Relaxed structures: PtTe2

One point defect at a time was put into PtTe2: Pt-on-Te antisite; Te interstitial; H interstitial. The perfect cell has 27 atoms. Its lattice was held, and the atoms relaxed.

A neutral Pt-on-Te antisite in PtTe2 (P-3m1), 27-atom cell, relaxed in r2SCAN:
{"group": "R3m", "cell": {"a": 12.139, "c": 16.555}, "sites": [["Pt", "3a", 0, 0, 0.6778], ["Pt", "9b", 0.1081, 0.2162, 0.568], ["Pt", "9b", 0.1098, 0.2197, 0.879], ["Pt", "9b", 0.1105, 0.5553, 0.8903], ["Te", "3a", 0, 0, 0.3054], ["Te", "3a", 0, 0, 0.9606], ["Te", "9b", 0.1975, 0.0987, 0.7842], ["Te", "9b", 0.2119, 0.1059, 0.4869], ["Te", "9b", 0.2192, 0.1096, 0.1388], ["Te", "18c", 0.0015, 0.3291, 0.9691]]}

A neutral Pt-on-Te antisite in PtTe2 (P-3m1), 27-atom cell, relaxed in PBE:
{"group": "R3m", "cell": {"a": 12.27, "c": 16.105}, "sites": [["Pt", "3a", 0, 0, 0.675], ["Pt", "9b", 0.1084, 0.2169, 0.565], ["Pt", "9b", 0.11, 0.22, 0.8819], ["Pt", "9b", 0.1101, 0.555, 0.89], ["Te", "3a", 0, 0, 0.307], ["Te", "3a", 0, 0, 0.966], ["Te", "9b", 0.1973, 0.0987, 0.7849], ["Te", "9b", 0.213, 0.1065, 0.4826], ["Te", "9b", 0.2207, 0.1103, 0.1373], ["Te", "18c", 0.0041, 0.3366, 0.6378]]}

A neutral Te interstitial in PtTe2 (P-3m1), 27-atom cell, relaxed in r2SCAN:
{"group": "R3m", "cell": {"a": 12.139, "c": 16.555}, "sites": [["Pt", "3a", 0, 0, 0.0029], ["Pt", "3a", 0, 0, 0.3226], ["Pt", "3a", 0, 0, 0.5968], ["Pt", "18c", 0.0061, 0.3342, 0.9976], ["Te", "3a", 0, 0, 0.7496], ["Te", "9b", 0.0936, 0.5468, 0.2501], ["Te", "9b", 0.1088, 0.2176, 0.916], ["Te", "9b", 0.1104, 0.5552, 0.9079], ["Te", "9b", 0.196, 0.3919, 0.424], ["Te", "9b", 0.2155, 0.1077, 0.4109], ["Te", "9b", 0.222, 0.111, 0.0851]]}

A neutral Te interstitial in PtTe2 (P-3m1), 27-atom cell, relaxed in PBE:
{"group": "R3m", "cell": {"a": 12.27, "c": 16.105}, "sites": [["Pt", "3a", 0, 0, 0.0145], ["Pt", "3a", 0, 0, 0.335], ["Pt", "3a", 0, 0, 0.5936], ["Pt", "18c", 0.0066, 0.3348, 0.0107], ["Te", "3a", 0, 0, 0.7533], ["Te", "9b", 0.0917, 0.5458, 0.2621], ["Te", "9b", 0.1092, 0.2184, 0.9261], ["Te", "9b", 0.1109, 0.2218, 0.2513], ["Te", "9b", 0.1976, 0.3952, 0.4387], ["Te", "9b", 0.2154, 0.1077, 0.4254], ["Te", "9b", 0.2198, 0.1099, 0.1006]]}

A neutral H interstitial in PtTe2 (P-3m1), 27-atom cell, relaxed in r2SCAN:
28
Lattice="0 5.5183 7.0087 6.0697 -5.5183 3.5043 6.0697 5.5183 -3.5043" pbc="T T T"
Te 6.027 6.858 -1.143
Pt 12.082 -0.046 0.033
Pt 4.01 5.477 0.029
Te 1.95 -1.423 1.225
Te 6.043 -1.444 1.183
Te 10.066 -1.411 1.197
Te 6.07 4.183 1.212
Te 4.052 1.304 2.317
Te 8.062 1.321 2.354
Te 3.96 6.796 2.388
H 6.859 6.686 3.049
Pt 6.054 -0.07 3.513
Pt 2.026 -0.002 3.506
Pt 1.955 5.417 3.539
Pt 5.93 5.444 3.585
Te 8.055 4.183 4.65
Te 4.035 -1.445 4.679
Te 8.066 -1.444 4.688
Te 3.941 4.028 4.734
Te 2.393 1.598 5.627
Te 6.09 1.304 5.845
Te 1.967 6.819 5.873
Te 5.982 6.796 5.89
Te 10.073 6.858 5.865
Pt 4.046 -0.002 7.005
Pt 8.05 5.477 7.026
Pt 3.982 5.417 7.051
Te 5.984 -1.423 8.212

A neutral H interstitial in PtTe2 (P-3m1), 27-atom cell, relaxed in PBE:
28
Lattice="0 5.3685 7.0843 6.1352 -5.3685 3.5421 6.1352 5.3685 -3.5421" pbc="T T T"
Te 6.092 6.689 -1.159
Pt 4.052 5.324 0.027
Pt 8.182 5.339 -0.001
Te 1.984 -1.418 1.227
Te 6.106 -1.43 1.197
Te 10.176 -1.414 1.209
Te 6.128 4.024 1.226
Te 4.088 1.301 2.354
Te 8.149 1.319 2.379
Te 4.008 6.656 2.403
H 6.902 6.581 3.099
Pt 10.226 5.339 3.541
Pt 6.117 -0.066 3.552
Pt 1.978 5.29 3.574
Pt 6.003 5.304 3.619
Pt 6.082 10.682 3.573
Te 4.088 -1.463 4.724
Te 8.152 -1.43 4.739
Te 8.137 4.024 4.706
Te 3.989 3.92 4.781
Te 2.412 1.541 5.692
Te 6.14 1.301 5.909
Te 1.985 6.678 5.938
Te 10.185 6.689 5.93
Te 6.058 6.656 5.954
Pt 4.029 5.29 7.127
Pt 8.138 5.324 7.104
Te 6.065 -1.418 8.295
